Relaxed structures: MgSc2V2Cd

Films of MgSc2V2Cd with (100) faces were cut to different thicknesses. Each has the bulk's composition, and bare surfaces. Indices refer to the conventional cell of the ordered crystal (Cmmm). The in-plane lattice was held at the bulk's, and all atoms relaxed.

The (100) surface of MgSc2V2Cd (Cmmm), 3.8 Å film, relaxed in PBEsol (Quantum ESPRESSO):
12
Lattice="13.9858 0 0 0 4.2076 0 0 0 14.9028" pbc="T T F"
Sc 4.607 2.104 6.19
Sc 9.379 2.104 6.19
Cd 6.993 0 6.491
Mg 0 2.104 6.517
V 2.707 0 6.958
V 11.279 0 6.958
V 4.286 0 7.945
V 9.7 0 7.945
Cd 0 0 8.412
Mg 6.993 2.104 8.386
Sc 2.386 2.104 8.713
Sc 11.6 2.104 8.713

The (100) surface of MgSc2V2Cd (Cmmm), 5.7 Å film, relaxed in PBEsol (Quantum ESPRESSO):
18
Lattice="13.9858 0 0 0 4.2076 0 0 0 16.8055" pbc="T T F"
Mg 0 2.104 6.351
Sc 4.649 2.104 6.401
Sc 9.337 2.104 6.401
Cd 6.993 0 6.477
V 2.689 0 7.191
V 11.297 0 7.191
Cd 0 0 8.403
V 4.706 0 8.403
V 9.28 0 8.403
Sc 2.388 2.104 8.403
Mg 6.993 2.104 8.403
Sc 11.598 2.104 8.403
V 2.689 0 9.614
V 11.297 0 9.614
Cd 6.993 0 10.329
Sc 4.649 2.104 10.404
Sc 9.337 2.104 10.404
Mg 0 2.104 10.454

The (100) surface of MgSc2V2Cd (Cmmm), 7.6 Å film, relaxed in PBEsol (Quantum ESPRESSO):
24
Lattice="13.9858 0 0 0 4.2076 0 0 0 18.7083" pbc="T T F"
Cd 6.993 0 6.19
Mg 0 2.104 6.395
Sc 4.339 2.104 6.362
Sc 9.646 2.104 6.362
V 2.42 0 7.021
V 11.566 0 7.021
Mg 6.993 2.104 7.985
V 4.229 0 8.254
V 9.756 0 8.254
Cd 0 0 8.62
Sc 2.216 2.104 8.665
Sc 11.769 2.104 8.665
Sc 4.776 2.104 10.043
Sc 9.209 2.104 10.043
Cd 6.993 0 10.088
V 2.764 0 10.454
V 11.222 0 10.454
Mg 0 2.104 10.723
V 4.573 0 11.688
V 9.413 0 11.688
Sc 2.654 2.104 12.347
Mg 6.993 2.104 12.313
Sc 11.332 2.104 12.347
Cd 0 0 12.519
